Relaxed structures: MoRu3

In MoRu3, every Ru atom was replaced by Rh or Ir. Each began in the structure of MoRu3, and the atoms and the lattice relaxed within its symmetry.

MoRh3 (P-6m2), relaxed in PBEsol (our DFT code):
{"group": "P-6m2", "cell": {"a": 2.719, "c": 8.704}, "sites": [["Mo", "1e", "2/3", "1/3", 0], ["Rh", "1f", "2/3", "1/3", 0.5], ["Rh", "2h", "1/3", "2/3", 0.2459]]}

MoIr3 (P-6m2), relaxed in PBEsol (our DFT code):
{"group": "P-6m2", "cell": {"a": 2.737, "c": 8.813}, "sites": [["Ir", "1f", "2/3", "1/3", 0.5], ["Ir", "2h", "1/3", "2/3", 0.2455], ["Mo", "1e", "2/3", "1/3", 0]]}

MoIr3 (P-6m2), relaxed in PBE (GPAW):
{"group": "P-6m2", "cell": {"a": 2.763, "c": 8.898}, "sites": [["Ir", "1f", "2/3", "1/3", 0.5], ["Ir", "2h", "1/3", "2/3", 0.2451], ["Mo", "1e", "2/3", "1/3", 0]]}

MoIr3 (P-6m2), relaxed in r2SCAN (our DFT code):
{"group": "P-6m2", "cell": {"a": 2.748, "c": 8.853}, "sites": [["Ir", "1f", "2/3", "1/3", 0.5], ["Ir", "2h", "1/3", "2/3", 0.2451], ["Mo", "1e", "2/3", "1/3", 0]]}
